LiHg2AlSe4 (I-4)

The starting structure is a calculated one from the Alexandria database (agm004786520).

How was it computed?
We optimised the atoms and lattice with plane-wave r2SCAN in our DFT code, keeping the symmetry. We then ran the hybrid HSE06 (our DFT code) and the hybrid LC-ωPBE+SOC (our DFT code) on the result. For comparison we relaxed it with PBEsol (our DFT code).

Computing times, on virtual CPUs of a shared AMD EPYC server
Method | k-points | One run
r2SCAN (our DFT code) | 6×6×6 | 90 s on 1 CPU
PBEsol (our DFT code) | 6×6×6 | 61 s on 1 CPU
rSCAN (GPAW) | 6×6×6 | not given
TASK (GPAW) | 6×6×6 | not given
HSE06 (our DFT code) | 3×3×3 | 69 s on 1 CPU
LC-ωPBE+SOC (our DFT code) | 3×3×3 | 5.3 min on 4 CPUs
One run is the wall time to compute the 8-atom cell from scratch, at fixed geometry with those k-points, plus any analysis of its bands, orbitals and charges, which differs between methods.

LC-ωPBE is a long-range-corrected hybrid that was made for molecules, and leaves out a solid's screening. LC-ωPBE typically makes a semiconductor's gap 4.5 eV too wide.

Where are the atoms?
The crystal is tetragonal (I-4). Its primitive cell in fractional coordinates:
a, b, c = 7.274, 7.274, 7.274 Å; α, β, γ = 132.1°, 132.1°, 70.08°
Li 0 0 0
Al 0.75 0.25 0.5
Se 0.6539 0.1309 0.0421
Se 0.8691 0.9111 0.523
Se 0.0889 0.6119 0.9579
Se 0.3881 0.3461 0.477
Hg 0.5 0.5 0
Hg 0.25 0.75 0.5

Li has 4 Se at 2.52 Å; Al has 4 Se at 2.40 Å; Hg has 4 Se at 2.67 to 2.69 Å.

What does the calculation predict?
Band gap (eV): r2SCAN gives 1.36, HSE06 gives 1.83, PBEsol gives 0.95, LC-ωPBE+SOC gives 6.14
Formation energy (eV/atom): r2SCAN gives −0.754, PBEsol gives −0.625
Volume per atom (Å³): r2SCAN gives 25.97, PBEsol gives 25.47
Mean static permittivity: r2SCAN gives 14.2
Bulk modulus (GPa): PBEsol gives 44
Harmonic-mean electron mass (m_e): r2SCAN gives 0.163, PBEsol gives 0.125
Harmonic-mean hole mass (m_e): r2SCAN gives 0.39, PBEsol gives 0.31
Long-wavelength refractive index: r2SCAN gives 2.63
Shear modulus (GPa): PBEsol gives 16
Debye temperature from elasticity (K): PBEsol gives 182

In r2SCAN the gap is direct; the valence edge is mainly Se p; the conduction edge is mainly Hg s, Se s and Se p.

What is known of its stability?
At 0 K, r2SCAN finds no imaginary vibration at the zone centre.